Relaxed structures: ZnGeO3

In ZnGeO3, one Ge atom in 8 was replaced by Ni, As or Se. All runs used one cell of 40 atoms, in which the atoms and the lattice relaxed.

Ni substituting for Ge in ZnGeO3 (R-3), 1 in 8, relaxed in r2SCAN:
{"group": "R3", "cell": {"a": 9.912, "c": 13.826}, "sites": [["Ge", "3a", 0, 0, 0.3435], ["Ge", "9b", 0.0003, 0.5003, 0.6562], ["Ge", "9b", 0.0024, 0.5009, 0.343], ["Ni", "3a", 0, 0, 0.6611], ["O", "9b", 0.006, 0.8179, 0.0756], ["O", "9b", 0.0079, 0.3186, 0.0766], ["O", "9b", 0.0112, 0.8541, 0.7428], ["O", "9b", 0.0209, 0.1724, 0.5918], ["O", "9b", 0.022, 0.674, 0.5892], ["O", "9b", 0.1518, 0.477, 0.5894], ["O", "9b", 0.1591, 0.0137, 0.2569], ["O", "9b", 0.1743, 0.1527, 0.4096], ["Zn", "3a", 0, 0, 0.1323], ["Zn", "3a", 0, 0, 0.8655], ["Zn", "9b", 0.0019, 0.4997, 0.1331], ["Zn", "9b", 0.1677, 0.8323, 0.2017]]}

Ni substituting for Ge in ZnGeO3 (R-3), 1 in 8, relaxed in PBEsol:
{"group": "R3", "cell": {"a": 9.94, "c": 13.798}, "sites": [["Ge", "3a", 0, 0, 0.3437], ["Ge", "9b", 0.0003, 0.5003, 0.656], ["Ge", "9b", 0.0026, 0.5011, 0.3432], ["Ni", "3a", 0, 0, 0.661], ["O", "9b", 0.0064, 0.8181, 0.0762], ["O", "9b", 0.0084, 0.3189, 0.0773], ["O", "9b", 0.0105, 0.8545, 0.7432], ["O", "9b", 0.0211, 0.1721, 0.5914], ["O", "9b", 0.0222, 0.6743, 0.5883], ["O", "9b", 0.152, 0.4767, 0.5887], ["O", "9b", 0.1587, 0.0133, 0.2563], ["O", "9b", 0.1748, 0.153, 0.4103], ["Zn", "3a", 0, 0, 0.1317], ["Zn", "3a", 0, 0, 0.8659], ["Zn", "9b", 0.0019, 0.4997, 0.1325], ["Zn", "9b", 0.1677, 0.3357, 0.2026]]}

Ni substituting for Ge in ZnGeO3 (R-3), 1 in 8, relaxed in r2SCAN+rVV10:
{"group": "R3", "cell": {"a": 9.896, "c": 13.761}, "sites": [["Ge", "3a", 0, 0, 0.3438], ["Ge", "9b", 0.0003, 0.5003, 0.6558], ["Ge", "9b", 0.0025, 0.501, 0.3433], ["Ni", "3a", 0, 0, 0.661], ["O", "9b", 0.0062, 0.818, 0.0759], ["O", "9b", 0.0079, 0.3187, 0.0769], ["O", "9b", 0.0109, 0.854, 0.7431], ["O", "9b", 0.021, 0.1724, 0.5915], ["O", "9b", 0.0221, 0.6741, 0.5888], ["O", "9b", 0.1519, 0.477, 0.5891], ["O", "9b", 0.159, 0.0136, 0.2566], ["O", "9b", 0.1744, 0.1527, 0.4099], ["Zn", "3a", 0, 0, 0.1325], ["Zn", "3a", 0, 0, 0.8654], ["Zn", "9b", 0.002, 0.4998, 0.1334], ["Zn", "9b", 0.1677, 0.3354, 0.2015]]}

Ni substituting for Ge in ZnGeO3 (R-3), 1 in 8, relaxed in HSE06:
{"group": "R3", "cell": {"a": 9.901, "c": 13.883}, "sites": [["Ge", "3a", 0, 0, 0.343], ["Ge", "9b", 0.0003, 0.5005, 0.6565], ["Ge", "9b", 0.0024, 0.5006, 0.3425], ["Ni", "3a", 0, 0, 0.6618], ["O", "9b", 0.0056, 0.8173, 0.0748], ["O", "9b", 0.008, 0.3183, 0.0761], ["O", "9b", 0.0121, 0.8555, 0.742], ["O", "9b", 0.0203, 0.171, 0.5932], ["O", "9b", 0.0224, 0.6742, 0.5897], ["O", "9b", 0.151, 0.4765, 0.5899], ["O", "9b", 0.1594, 0.0142, 0.2575], ["O", "9b", 0.1741, 0.1526, 0.4089], ["Zn", "3a", 0, 0, 0.1319], ["Zn", "3a", 0, 0, 0.8666], ["Zn", "9b", 0.0012, 0.4994, 0.1323], ["Zn", "9b", 0.1677, 0.8322, 0.202]]}

As substituting for Ge in ZnGeO3 (R-3), 1 in 8, relaxed in r2SCAN:
{"group": "R3", "cell": {"a": 9.985, "c": 13.883}, "sites": [["As", "3a", 0, 0, 0.6546], ["Ge", "3a", 0, 0, 0.344], ["Ge", "9b", 0.1666, 0.334, 0.99], ["Ge", "9b", 0.1683, 0.8311, 0.6769], ["O", "9b", 0.0069, 0.3185, 0.0757], ["O", "9b", 0.0087, 0.8202, 0.0771], ["O", "9b", 0.0155, 0.8527, 0.7434], ["O", "9b", 0.0215, 0.6734, 0.5915], ["O", "9b", 0.024, 0.1827, 0.5875], ["O", "9b", 0.1539, 0.4812, 0.5912], ["O", "9b", 0.1589, 0.0144, 0.2575], ["O", "9b", 0.1741, 0.1518, 0.4099], ["Zn", "3a", 0, 0, 0.1328], ["Zn", "3a", 0, 0, 0.8686], ["Zn", "9b", 0.0015, 0.4995, 0.1321], ["Zn", "9b", 0.0031, 0.5031, 0.8673]]}

As substituting for Ge in ZnGeO3 (R-3), 1 in 8, relaxed in PBEsol:
{"group": "R3", "cell": {"a": 10.012, "c": 13.868}, "sites": [["As", "3a", 0, 0, 0.6549], ["Ge", "3a", 0, 0, 0.3442], ["Ge", "9b", 0.1666, 0.3341, 0.9898], ["Ge", "9b", 0.1682, 0.8312, 0.6771], ["O", "9b", 0.0073, 0.3189, 0.0764], ["O", "9b", 0.0091, 0.8206, 0.0775], ["O", "9b", 0.0149, 0.8532, 0.7439], ["O", "9b", 0.0217, 0.674, 0.5907], ["O", "9b", 0.0235, 0.1812, 0.5874], ["O", "9b", 0.1537, 0.4803, 0.5902], ["O", "9b", 0.1584, 0.0139, 0.2568], ["O", "9b", 0.1746, 0.1523, 0.4105], ["Zn", "3a", 0, 0, 0.1324], ["Zn", "3a", 0, 0, 0.8698], ["Zn", "9b", 0.0012, 0.4996, 0.1314], ["Zn", "9b", 0.0027, 0.5028, 0.8678]]}

As substituting for Ge in ZnGeO3 (R-3), 1 in 8, relaxed in r2SCAN+rVV10:
{"group": "R3", "cell": {"a": 9.969, "c": 13.816}, "sites": [["As", "3a", 0, 0, 0.6542], ["Ge", "3a", 0, 0, 0.3444], ["Ge", "9b", 0.1666, 0.3339, 0.9896], ["Ge", "9b", 0.1684, 0.8312, 0.6772], ["O", "9b", 0.0071, 0.3186, 0.0761], ["O", "9b", 0.0088, 0.8203, 0.0775], ["O", "9b", 0.0155, 0.8528, 0.7438], ["O", "9b", 0.0215, 0.6736, 0.5911], ["O", "9b", 0.0239, 0.1829, 0.5873], ["O", "9b", 0.154, 0.4812, 0.5908], ["O", "9b", 0.1588, 0.0144, 0.2571], ["O", "9b", 0.1743, 0.152, 0.4103], ["Zn", "3a", 0, 0, 0.133], ["Zn", "3a", 0, 0, 0.868], ["Zn", "9b", 0.0012, 0.4995, 0.1322], ["Zn", "9b", 0.0031, 0.5031, 0.867]]}

As substituting for Ge in ZnGeO3 (R-3), 1 in 8, relaxed in HSE06:
{"group": "R3", "cell": {"a": 9.974, "c": 13.954}, "sites": [["As", "3a", 0, 0, 0.6558], ["Ge", "3a", 0, 0, 0.3434], ["Ge", "9b", 0.1667, 0.3341, 0.9904], ["Ge", "9b", 0.1682, 0.8312, 0.6764], ["O", "9b", 0.0067, 0.3182, 0.0751], ["O", "9b", 0.0084, 0.8197, 0.0764], ["O", "9b", 0.0155, 0.8536, 0.7423], ["O", "9b", 0.0217, 0.6734, 0.5921], ["O", "9b", 0.0235, 0.1804, 0.5888], ["O", "9b", 0.1531, 0.4805, 0.5918], ["O", "9b", 0.1591, 0.0148, 0.258], ["O", "9b", 0.1739, 0.1515, 0.4091], ["Zn", "3a", 0, 0, 0.1324], ["Zn", "3a", 0, 0, 0.87], ["Zn", "9b", 0.0015, 0.4995, 0.1316], ["Zn", "9b", 0.0029, 0.5029, 0.8676]]}

Se substituting for Ge in ZnGeO3 (R-3), 1 in 8, relaxed in r2SCAN:
{"group": "R3", "cell": {"a": 10.02, "c": 13.877}, "sites": [["Ge", "3a", 0, 0, 0.3439], ["Ge", "9b", 0.1662, 0.8319, 0.9906], ["Ge", "9b", 0.1681, 0.3398, 0.6752], ["O", "9b", 0.0071, 0.8185, 0.0778], ["O", "9b", 0.0077, 0.3175, 0.0758], ["O", "9b", 0.0162, 0.8531, 0.7429], ["O", "9b", 0.0218, 0.6737, 0.5916], ["O", "9b", 0.0268, 0.1967, 0.5849], ["O", "9b", 0.1554, 0.4868, 0.5924], ["O", "9b", 0.1589, 0.0161, 0.2577], ["O", "9b", 0.1737, 0.1521, 0.4099], ["Se", "3a", 0, 0, 0.6561], ["Zn", "3a", 0, 0, 0.1317], ["Zn", "3a", 0, 0, 0.87], ["Zn", "9b", 0.0034, 0.4987, 0.1323], ["Zn", "9b", 0.0056, 0.5044, 0.8684]]}

Se substituting for Ge in ZnGeO3 (R-3), 1 in 8, relaxed in PBEsol:
{"group": "R3", "cell": {"a": 10.04, "c": 13.856}, "sites": [["Ge", "3a", 0, 0, 0.3442], ["Ge", "9b", 0.1668, 0.8327, 0.9902], ["Ge", "9b", 0.1687, 0.3391, 0.6762], ["O", "9b", 0.0076, 0.3182, 0.0763], ["O", "9b", 0.0085, 0.8198, 0.0782], ["O", "9b", 0.016, 0.8519, 0.7444], ["O", "9b", 0.0215, 0.6737, 0.5911], ["O", "9b", 0.0265, 0.1932, 0.5845], ["O", "9b", 0.1554, 0.4848, 0.5914], ["O", "9b", 0.1584, 0.0151, 0.257], ["O", "9b", 0.1744, 0.1521, 0.4106], ["Se", "3a", 0, 0, 0.6546], ["Zn", "3a", 0, 0, 0.1314], ["Zn", "3a", 0, 0, 0.8699], ["Zn", "9b", 0.0027, 0.4993, 0.1317], ["Zn", "9b", 0.0049, 0.5041, 0.8685]]}

Se substituting for Ge in ZnGeO3 (R-3), 1 in 8, relaxed in r2SCAN+rVV10:
{"group": "R3", "cell": {"a": 10.002, "c": 13.805}, "sites": [["Ge", "3a", 0, 0, 0.3444], ["Ge", "9b", 0.1664, 0.8322, 0.9901], ["Ge", "9b", 0.1683, 0.3397, 0.6759], ["O", "9b", 0.0076, 0.819, 0.078], ["O", "9b", 0.0078, 0.3177, 0.0762], ["O", "9b", 0.0164, 0.8527, 0.7437], ["O", "9b", 0.0218, 0.6738, 0.5913], ["O", "9b", 0.0264, 0.1956, 0.5849], ["O", "9b", 0.1554, 0.4861, 0.5919], ["O", "9b", 0.1587, 0.0158, 0.2574], ["O", "9b", 0.1739, 0.1522, 0.4104], ["Se", "3a", 0, 0, 0.6548], ["Zn", "3a", 0, 0, 0.1322], ["Zn", "3a", 0, 0, 0.869], ["Zn", "9b", 0.0025, 0.4987, 0.1323], ["Zn", "9b", 0.0054, 0.5045, 0.8678]]}

Se substituting for Ge in ZnGeO3 (R-3), 1 in 8, relaxed in HSE06:
{"group": "R3", "cell": {"a": 10.022, "c": 13.954}, "sites": [["Ge", "3a", 0, 0, 0.3429], ["Ge", "9b", 0.1649, 0.8304, 0.9913], ["Ge", "9b", 0.1667, 0.3405, 0.6734], ["O", "9b", 0.0007, 0.1785, 0.9266], ["O", "9b", 0.0051, 0.8162, 0.0769], ["O", "9b", 0.0084, 0.3169, 0.0751], ["O", "9b", 0.0154, 0.8566, 0.7407], ["O", "9b", 0.0222, 0.6742, 0.5919], ["O", "9b", 0.0275, 0.2001, 0.5852], ["O", "9b", 0.1593, 0.0176, 0.2582], ["O", "9b", 0.1732, 0.1523, 0.4088], ["Se", "3a", 0, 0, 0.6607], ["Zn", "3a", 0, 0, 0.1305], ["Zn", "3a", 0, 0, 0.8731], ["Zn", "9b", 0.006, 0.5039, 0.87], ["Zn", "9b", 0.006, 0.4984, 0.1328]]}
